Relaxed structures: Sc3AsTe2

One point defect at a time was put into Sc3AsTe2: Sc vacancy (site 1 of 2); Te-on-Sc antisite (site 2 of 2). The perfect cell has 36 atoms. Its lattice was held, and the atoms relaxed.

Sc3AsTe2 (C2/c), relaxed in PBEsol:
{"group": "C2/c", "cell": {"a": 7.031, "b": 12.004, "c": 6.907, "beta": 109.69}, "sites": [["As", "4e", 0, 0.0921, 0.75], ["Sc", "4c", 0.25, 0.25, 0], ["Sc", "8f", 0.2075, 0.072, 0.4903], ["Te", "4e", 0, 0.2616, 0.25], ["Te", "4e", 0, 0.4211, 0.75]]}

A neutral Sc vacancy (site 1 of 2) in Sc3AsTe2 (C2/c), 36-atom cell, relaxed in r2SCAN:
{"group": "P-1", "cell": {"a": 9.053, "b": 9.053, "c": 11.567, "alpha": 72.06, "beta": 72.06, "gamma": 84.44}, "sites": [["As", "2i", 0.1605, 0.994, 0.0879], ["As", "2i", 0.1608, 0.3401, 0.2493], ["As", "2i", 0.4926, 0.6712, 0.5846], ["Sc", "1f", 0.5, 0, 0.5], ["Sc", "2i", 0.1534, 0.9962, 0.8589], ["Sc", "2i", 0.166, 0.3044, 0.025], ["Sc", "2i", 0.169, 0.6683, 0.1662], ["Sc", "2i", 0.1698, 0.6681, 0.666], ["Sc", "2i", 0.1709, 0.0254, 0.3085], ["Sc", "2i", 0.1965, 0.3367, 0.473], ["Sc", "2i", 0.477, 0.3325, 0.1861], ["Sc", "2i", 0.4965, 0.6459, 0.3548], ["Te", "2i", 0.1563, 0.6742, 0.4178], ["Te", "2i", 0.1644, 0.0036, 0.5832], ["Te", "2i", 0.1686, 0.3313, 0.7493], ["Te", "2i", 0.1732, 0.6566, 0.918], ["Te", "2i", 0.4961, 0.0065, 0.7538], ["Te", "2i", 0.4986, 0.3289, 0.9162]]}

A neutral Sc vacancy (site 1 of 2) in Sc3AsTe2 (C2/c), 36-atom cell, relaxed in PBEsol:
{"group": "P-1", "cell": {"a": 8.929, "b": 8.929, "c": 11.396, "alpha": 72.16, "beta": 72.16, "gamma": 84.47}, "sites": [["As", "2i", 0.16, 0.3415, 0.2493], ["As", "2i", 0.1668, 0.9933, 0.0863], ["As", "2i", 0.4913, 0.6722, 0.5848], ["Sc", "1f", 0.5, 0, 0.5], ["Sc", "2i", 0.1507, 0.9945, 0.8573], ["Sc", "2i", 0.1642, 0.3049, 0.0235], ["Sc", "2i", 0.1687, 0.6679, 0.1661], ["Sc", "2i", 0.1688, 0.6679, 0.6661], ["Sc", "2i", 0.1726, 0.0262, 0.3101], ["Sc", "2i", 0.197, 0.3387, 0.4743], ["Sc", "2i", 0.477, 0.3337, 0.1846], ["Sc", "2i", 0.4951, 0.646, 0.3541], ["Te", "2i", 0.154, 0.6766, 0.4176], ["Te", "2i", 0.1635, 0.0047, 0.5836], ["Te", "2i", 0.1693, 0.3304, 0.7492], ["Te", "2i", 0.175, 0.6544, 0.9179], ["Te", "2i", 0.4941, 0.0067, 0.7571], ["Te", "2i", 0.498, 0.3246, 0.9174]]}

A neutral Te-on-Sc antisite (site 2 of 2) in Sc3AsTe2 (C2/c), 36-atom cell, relaxed in r2SCAN:
36
Lattice="-1.1904 -6.0834 -6.5977 -1.1904 6.0834 -6.5977 9.4968 0 -6.6034" pbc="T T T"
As 6.639 1.008 -17.999
Sc 7.383 -0.943 -16.35
As 5.391 -1.987 -14.796
Te 1.811 1.029 -14.815
Te 5.77 0.465 -14.21
Sc 3.372 -0.832 -13.274
Sc -0.822 0.873 -13.184
Sc 6.851 5.23 -13.121
Sc 6.762 -3.252 -12.93
Te 4.14 -3.058 -11.571
Te 7.71 2.943 -11.555
Te 0.608 -0.988 -11.513
Te 7.744 -0.945 -11.543
As 3.981 1.11 -11.542
Te 0.591 2.991 -11.526
Sc 5.174 2.891 -10.115
Sc 5.021 -0.753 -9.975
Sc 5.597 -4.935 -9.918
Sc 1.815 -3.015 -9.844
Sc 1.979 0.909 -9.79
Te 6.469 -2.596 -8.309
Te -0.453 1.034 -8.281
Te -0.532 -2.961 -8.187
As 2.954 -1.043 -8.222
Te 6.527 1.01 -8.23
Te 2.959 3.18 -8.214
As -0.561 5.041 -8.212
Sc 4.147 -2.924 -6.553
Sc 3.89 0.907 -6.6
Sc 0.566 3.065 -6.576
Sc 0.832 -0.812 -6.519
Te 5.375 -0.892 -4.891
As 1.801 1.136 -4.909
Sc 2.718 -0.842 -3.304
Sc -0.325 0.894 -3.268
Sc -0.546 -2.939 -3.234

A neutral Te-on-Sc antisite (site 2 of 2) in Sc3AsTe2 (C2/c), 36-atom cell, relaxed in PBEsol:
36
Lattice="-1.183 -6.002 -6.5044 -1.183 6.002 -6.5044 9.3635 0 -6.4965" pbc="T T T"
As 6.536 0.996 -17.724
Sc 4.358 1.005 -16.186
Sc 7.311 -0.948 -16.137
As 5.298 -1.889 -14.613
Te 1.773 0.992 -14.6
Te 5.735 0.519 -13.877
Sc 3.308 -0.849 -13.053
Sc -0.817 0.86 -13.012
Sc 6.734 5.156 -12.91
Sc 6.646 -3.206 -12.746
Te 4.105 -3.074 -11.369
Te 0.601 -0.965 -11.352
Te 7.614 -0.927 -11.358
As 3.928 1.121 -11.401
Te 0.566 2.919 -11.364
Te 7.563 2.861 -11.396
Sc 5.063 2.888 -9.965
Sc 4.928 -0.728 -9.841
Sc 1.782 -2.978 -9.708
Sc 1.943 0.918 -9.642
Te 6.365 -2.549 -8.202
Te -0.533 -2.907 -8.065
As 2.894 -1.034 -8.109
Te -0.471 1.004 -8.145
Te 6.427 1.013 -8.113
Te 2.899 3.174 -8.091
As -0.568 4.961 -8.102
Sc 4.069 -2.878 -6.477
Sc 3.822 0.923 -6.54
Sc 0.541 3.027 -6.472
Sc 0.811 -0.817 -6.402
Te 5.282 -0.855 -4.856
As 1.767 1.138 -4.84
Sc 2.686 -0.84 -3.285
Sc -0.542 -2.921 -3.19
Sc -0.336 0.892 -3.208
